Relaxed structures: NiSi2

In NiSi2, a fraction x of the Ni atoms was replaced by Ru. Every composition used one cell of 12 atoms with 4 of these sites, and the atoms and the lattice relaxed.

Ni3RuSi8 (Pm-3m), relaxed in PBE (VASP):
{"group": "Pm-3m", "cell": {"a": 5.494}, "sites": [["Ni", "3c", 0, 0.5, 0.5], ["Ru", "1a", 0, 0, 0], ["Si", "8g", 0.2546, 0.2546, 0.2546]]}

NiRu3Si8 (Pm-3m), relaxed in PBE (VASP):
{"group": "Pm-3m", "cell": {"a": 5.612}, "sites": [["Ni", "1b", 0.5, 0.5, 0.5], ["Ru", "3d", 0, 0, 0.5], ["Si", "8g", 0.2608, 0.2608, 0.2608]]}

RuSi2 (Fm-3m), relaxed in PBE (VASP):
{"group": "Fm-3m", "cell": {"a": 5.676}, "sites": [["Ru", "4a", 0, 0, 0], ["Si", "8c", 0.25, 0.25, 0.25]]}
